Relaxed structures: CdAs2

Biaxial strain was applied to CdAs2 in the (001) plane. Positive strain is tensile. The atoms and the rest of the lattice relaxed, so that the only stress is the imposed one.

CdAs2 (I4122), relaxed in PW91 (SIESTA):
{"group": "I4_122", "cell": {"a": 8.17, "c": 4.8}, "sites": [["As", "8f", 0.0595, 0.25, 0.625], ["Cd", "4a", 0, 0, 0]]}

CdAs2 (I4122), +1% biaxial strain in the (001) plane, relaxed in PBEsol (GPAW):
{"group": "I4_122", "cell": {"a": 8.023, "c": 4.625}, "sites": [["As", "8f", 0.0594, 0.25, 0.625], ["Cd", "4a", 0, 0, 0]]}

CdAs2 (I4122), +1% biaxial strain in the (001) plane, relaxed in PW91 (SIESTA):
{"group": "I4_122", "cell": {"a": 8.251, "c": 4.763}, "sites": [["As", "8f", 0.0609, 0.25, 0.625], ["Cd", "4a", 0, 0, 0]]}

CdAs2 (I4122), +2% biaxial strain in the (001) plane, relaxed in PBEsol (GPAW):
{"group": "I4_122", "cell": {"a": 8.103, "c": 4.59}, "sites": [["As", "8f", 0.0607, 0.25, 0.625], ["Cd", "4a", 0, 0, 0]]}

CdAs2 (I4122), +2% biaxial strain in the (001) plane, relaxed in PW91 (SIESTA):
{"group": "I4_122", "cell": {"a": 8.333, "c": 4.727}, "sites": [["As", "8f", 0.0622, 0.25, 0.625], ["Cd", "4a", 0, 0, 0]]}

CdAs2 (I4122), +3% biaxial strain in the (001) plane, relaxed in PBEsol (GPAW):
{"group": "I4_122", "cell": {"a": 8.182, "c": 4.556}, "sites": [["As", "8f", 0.0621, 0.25, 0.625], ["Cd", "4a", 0, 0, 0]]}

CdAs2 (I4122), +3% biaxial strain in the (001) plane, relaxed in r2SCAN (GPAW):
{"group": "I4_122", "cell": {"a": 8.286, "c": 4.605}, "sites": [["As", "8f", 0.0658, 0.25, 0.625], ["Cd", "4a", 0, 0, 0]]}

CdAs2 (I4122), +3% biaxial strain in the (001) plane, relaxed in PW91 (SIESTA):
{"group": "I4_122", "cell": {"a": 8.415, "c": 4.695}, "sites": [["As", "8f", 0.0635, 0.25, 0.625], ["Cd", "4a", 0, 0, 0]]}

CdAs2 (I4122), +3% biaxial strain in the (001) plane, other dimensions held, relaxed in PBEsol (GPAW):
{"group": "I4_122", "cell": {"a": 8.182, "c": 4.663}, "sites": [["As", "8f", 0.0629, 0.25, 0.625], ["Cd", "4a", 0, 0, 0]]}

CdAs2 (I4122), +3% biaxial strain in the (001) plane, other dimensions held, relaxed in PW91 (SIESTA):
{"group": "I4_122", "cell": {"a": 8.415, "c": 4.799}, "sites": [["As", "8f", 0.0643, 0.25, 0.625], ["Cd", "4a", 0, 0, 0]]}
